Relaxed structures: Si2Te3

One point defect at a time was put into a sheet of Si2Te3: Si vacancy (4-fold site); Te-on-Si antisite (4-fold site); Si-on-Te antisite. The perfect cell has 30 atoms. Its lattice was held, and the atoms relaxed.

A sheet of Si2Te3, relaxed in r2SCAN:
30
Lattice="-10.2053 -5.892 0 10.2053 -5.892 0 0 0 16.7237" pbc="T T F"
Te 1.212 -9.685 6.545
Te -2.19 -7.991 6.545
Te 4.613 -7.991 6.545
Te -5.825 -5.892 6.545
Te 0.979 -5.892 6.545
Te 7.782 -5.892 6.545
Te -2.19 -3.793 6.545
Te 4.613 -3.793 6.545
Te 1.212 -2.099 6.545
Si -3.402 -5.892 7.219
Si 3.402 -5.892 7.219
Si 0 0 7.219
Si 0 -7.856 8.362
Si -6.804 -3.928 8.362
Si 0 -3.928 8.362
Si 6.804 -3.928 8.362
Si -3.402 -1.964 8.362
Si 3.402 -1.964 8.362
Si -3.402 -5.892 9.505
Si 3.402 -5.892 9.505
Si 0 0 9.505
Te -1.212 -9.685 10.179
Te -4.613 -7.991 10.179
Te 2.19 -7.991 10.179
Te -7.782 -5.892 10.179
Te -0.979 -5.892 10.179
Te 5.825 -5.892 10.179
Te -4.613 -3.793 10.179
Te 2.19 -3.793 10.179
Te -1.212 -2.099 10.179

A sheet of Si2Te3, relaxed in PBEsol:
30
Lattice="-10.0612 -5.8089 0 10.0612 -5.8089 0 0 0 16.7237" pbc="T T F"
Te 1.214 -9.516 6.55
Te -2.14 -7.911 6.55
Te 4.567 -7.911 6.55
Te -5.781 -5.809 6.55
Te 0.927 -5.809 6.55
Te 7.634 -5.809 6.55
Te -2.14 -3.707 6.55
Te 4.567 -3.707 6.55
Te 1.214 -2.102 6.55
Si -3.354 -5.809 7.22
Si 3.354 -5.809 7.22
Si 0 0 7.22
Si 0 -7.745 8.362
Si -6.707 -3.873 8.362
Si 0 -3.873 8.362
Si 6.707 -3.873 8.362
Si -3.354 -1.936 8.362
Si 3.354 -1.936 8.362
Si -3.354 -5.809 9.504
Si 3.354 -5.809 9.504
Si 0 0 9.504
Te -1.214 -9.516 10.173
Te -4.567 -7.911 10.173
Te 2.14 -7.911 10.173
Te -7.634 -5.809 10.173
Te -0.927 -5.809 10.173
Te 5.781 -5.809 10.173
Te -4.567 -3.707 10.173
Te 2.14 -3.707 10.173
Te -1.214 -2.102 10.173

A neutral Si vacancy (4-fold site) in a sheet of Si2Te3, 30-atom cell, relaxed in r2SCAN:
29
Lattice="-10.2053 -5.892 0 10.2053 -5.892 0 0 0 16.7237" pbc="T T F"
Te -2.181 -8.007 6.508
Te -5.844 -5.892 6.508
Te -2.181 -3.777 6.508
Te 4.609 -7.983 6.594
Te 0.987 -5.892 6.594
Te 4.609 -3.801 6.594
Te 1.128 -9.83 6.743
Te 7.949 -5.892 6.743
Te 1.128 -1.954 6.743
Si -3.402 -5.892 7.124
Si 3.402 -5.892 7.24
Si 0 -7.925 8.322
Si -6.863 -3.962 8.322
Si 6.863 -3.962 8.322
Si 0 -3.86 8.322
Si -3.342 -1.93 8.322
Si 3.342 -1.93 8.322
Si 0 0 8.322
Si -3.402 -5.892 9.404
Si 3.402 -5.892 9.519
Te -1.128 -9.83 9.9
Te -7.949 -5.892 9.9
Te -1.128 -1.954 9.9
Te -4.609 -7.983 10.049
Te -0.987 -5.892 10.049
Te -4.609 -3.801 10.049
Te 2.181 -8.007 10.135
Te 5.844 -5.892 10.135
Te 2.181 -3.777 10.135

A neutral Si vacancy (4-fold site) in a sheet of Si2Te3, 30-atom cell, relaxed in PBEsol:
29
Lattice="-10.0612 -5.8089 0 10.0612 -5.8089 0 0 0 16.7237" pbc="T T F"
Te -2.128 -7.931 6.514
Te -5.804 -5.809 6.514
Te -2.128 -3.687 6.514
Te 4.562 -7.902 6.609
Te 0.937 -5.809 6.609
Te 4.562 -3.716 6.609
Te 1.117 -9.684 6.73
Te 7.828 -5.809 6.73
Te 1.117 -1.934 6.73
Si -3.354 -5.809 7.106
Si 3.354 -5.809 7.256
Si 0 -7.812 8.322
Si -6.766 -3.906 8.322
Si 6.766 -3.906 8.322
Si 0 -3.805 8.322
Si -3.295 -1.903 8.322
Si 3.296 -1.903 8.322
Si 0 0 8.322
Si -3.354 -5.809 9.388
Si 3.354 -5.809 9.538
Te -1.117 -9.683 9.914
Te -7.828 -5.809 9.914
Te -1.117 -1.934 9.914
Te -4.562 -7.902 10.034
Te -0.937 -5.809 10.034
Te -4.562 -3.716 10.034
Te 2.128 -7.931 10.13
Te 5.804 -5.809 10.13
Te 2.128 -3.687 10.13

A neutral Te-on-Si antisite (4-fold site) in a sheet of Si2Te3, 30-atom cell, relaxed in r2SCAN:
30
Lattice="-10.2053 -5.892 0 10.2053 -5.892 0 0 0 16.7237" pbc="T T F"
Te -2.191 -7.99 6.439
Te -5.824 -5.892 6.439
Te -2.191 -3.794 6.439
Te 4.603 -7.972 6.457
Te 1 -5.892 6.457
Te 4.603 -3.812 6.457
Te 1.166 -9.764 6.71
Te 7.873 -5.892 6.71
Te 1.166 -2.02 6.71
Si -3.402 -5.892 7.107
Si 3.402 -5.892 7.175
Si 0 0 7.637
Si -3.425 -9.765 8.309
Si -6.745 -7.849 8.309
Si -0.036 -7.809 8.309
Si -0.036 -3.975 8.309
Si -6.745 -3.935 8.309
Si -3.425 -2.019 8.309
Si -3.402 -5.892 9.394
Si 3.402 -5.892 9.471
Te -1.459 -9.258 10.149
Te -4.612 -7.988 10.107
Te 2.189 -7.993 10.143
Te -7.288 -5.892 10.149
Te -0.982 -5.892 10.107
Te 5.828 -5.892 10.143
Te -4.612 -3.796 10.107
Te 2.189 -3.791 10.143
Te -1.459 -2.526 10.149
Te 0 0 10.2

A neutral Te-on-Si antisite (4-fold site) in a sheet of Si2Te3, 30-atom cell, relaxed in PBEsol:
30
Lattice="-10.0612 -5.8089 0 10.0612 -5.8089 0 0 0 16.7237" pbc="T T F"
Te -2.142 -7.908 6.452
Te 4.556 -7.891 6.463
Te -5.778 -5.809 6.452
Te 0.949 -5.809 6.463
Te -2.142 -3.71 6.452
Te 4.556 -3.726 6.463
Te 1.161 -9.607 6.696
Te 7.739 -5.809 6.696
Te 1.161 -2.011 6.696
Si -3.354 -5.809 7.123
Si 3.354 -5.809 7.178
Si 0 0 7.662
Si -3.378 -9.636 8.299
Si -6.656 -7.744 8.299
Si -0.027 -7.701 8.299
Si -6.656 -3.874 8.299
Si -0.027 -3.916 8.299
Si -3.378 -1.981 8.299
Si -3.354 -5.809 9.41
Si 3.354 -5.809 9.47
Te -4.567 -7.911 10.109
Te 2.138 -7.915 10.128
Te -0.927 -5.809 10.109
Te 5.785 -5.809 10.128
Te -4.567 -3.707 10.109
Te 2.138 -3.703 10.128
Te -1.45 -9.106 10.152
Te -7.162 -5.809 10.152
Te -1.45 -2.511 10.152
Te 0 0 10.216

A neutral Si-on-Te antisite in a sheet of Si2Te3, 30-atom cell, relaxed in r2SCAN:
30
Lattice="-10.2053 -5.892 0 10.2053 -5.892 0 0 0 16.7237" pbc="T T F"
Te 1.183 -9.678 6.499
Te -2.19 -8.01 6.544
Te -5.786 -5.892 6.498
Te -2.19 -3.774 6.544
Te 1.183 -2.106 6.499
Te 0.956 -5.892 6.569
Te 7.763 -5.892 6.578
Te 4.521 -8.047 6.685
Te 4.521 -3.737 6.685
Si -3.377 -5.892 7.19
Si 10.192 -5.892 7.22
Si 3.352 -5.892 7.304
Si -0.022 -7.873 8.344
Si -0.022 -3.911 8.344
Si -3.372 -9.825 8.425
Si -6.867 -7.783 8.391
Si -6.867 -4.001 8.391
Si -3.372 -1.959 8.425
Si -9.982 -5.892 9.514
Si -3.401 -5.892 9.476
Si 3.386 -5.892 9.589
Si -7.595 -5.892 9.77
Te -4.673 -7.96 10.146
Te -4.673 -3.824 10.146
Te -1.127 -9.729 10.152
Te 2.174 -8.024 10.183
Te -0.997 -5.892 10.175
Te 5.822 -5.892 10.233
Te 2.174 -3.76 10.183
Te -1.127 -2.055 10.152

A neutral Si-on-Te antisite in a sheet of Si2Te3, 30-atom cell, relaxed in PBEsol:
30
Lattice="-10.0612 -5.8089 0 10.0612 -5.8089 0 0 0 16.7237" pbc="T T F"
Te 1.179 -9.515 6.502
Te -5.74 -5.809 6.465
Te 1.179 -2.103 6.502
Te -2.144 -7.933 6.551
Te 0.902 -5.809 6.575
Te 7.613 -5.809 6.619
Te -2.144 -3.685 6.551
Te 4.494 -7.953 6.677
Te 4.494 -3.665 6.677
Si -3.334 -5.809 7.184
Si 3.306 -5.809 7.299
Si 10.055 -5.809 7.268
Si -6.784 -7.673 8.345
Si -6.784 -3.944 8.345
Si -3.335 -9.68 8.436
Si -0.021 -7.76 8.352
Si -0.021 -3.858 8.352
Si -3.335 -1.938 8.436
Si -3.358 -5.809 9.471
Si -9.802 -5.809 9.561
Si 3.335 -5.809 9.585
Si -7.414 -5.809 9.783
Te -4.636 -7.869 10.149
Te -4.636 -3.748 10.149
Te -1.137 -9.566 10.151
Te 2.125 -7.947 10.165
Te -0.942 -5.809 10.158
Te 5.774 -5.809 10.231
Te 2.125 -3.67 10.165
Te -1.137 -2.052 10.151
